Crystal record: BaPbHfZrO6 (Pmmm)

BaPbHfZrO6 was modelled from Ba2HfTiO6 (Amm2; itself made from BaTiO3 by substitution) by replacing 50% of the Ba by Pb in an ordered pattern, then replacing Ti by Zr.

Method
The geometry is from PBEsol (Quantum ESPRESSO, 45 Ry cutoff) under symmetry constraints. Single-point runs followed with the hybrid PBE0 (VASP).

Computing times, on virtual CPUs of a shared server
Method | k-points | One run
PBEsol (Quantum ESPRESSO) | 7×5×5 | 2.1 min on 4 CPUs
PBE0 (VASP) | 4×3×3 | not given
One run is the wall time to compute the 10-atom cell from scratch, at fixed geometry with those k-points, plus any analysis of its bands, orbitals and charges, which differs between methods.

A machine-learned potential finds that this structure, once disturbed, distorts and gains at least 19 meV per atom. The PBE0 k-mesh misses a band edge, which was reached by a step of 0.81 eV along the PBEsol bands. Spin-orbit coupling is left out of the properties listed below, though the crystal holds Pb.

Structure
The crystal is orthorhombic (Pmmm). Its primitive cell in JSON:
{"lattice_angstrom": [[0.0, 4.1498, 0.0], [4.1477, 0.0, 4.1477], [4.1483, 0.0, -4.1483]], "species": ["O", "O", "O", "O", "O", "O", "Zr", "Pb", "Ba", "Hf"], "fractional": [[0.0, 0.7133, 0.2153], [0.5, 0.964, 0.964], [0.0, 0.7133, 0.7127], [0.0, 0.2147, 0.7127], [0.5, 0.464, 0.464], [0.0, 0.2147, 0.2153], [0.0, 0.964, 0.964], [0.5, 0.464, 0.964], [0.5, 0.964, 0.464], [0.0, 0.464, 0.464]]}

Stability
At 0 K, the machine-learned potential MACE-MPA-0 finds it unstable, with imaginary vibration at the zone centre (down to 101i cm⁻¹).

Properties
Property | PBEsol | PBE0
Band gap (eV) | 3.42 | 5.39
Formation energy (eV/atom) | −2.991 | n/a
Volume per atom (Å³) | 14.28 | n/a

In PBEsol the gap is indirect; the valence edge is mainly O p; the conduction edge is mainly Pb p.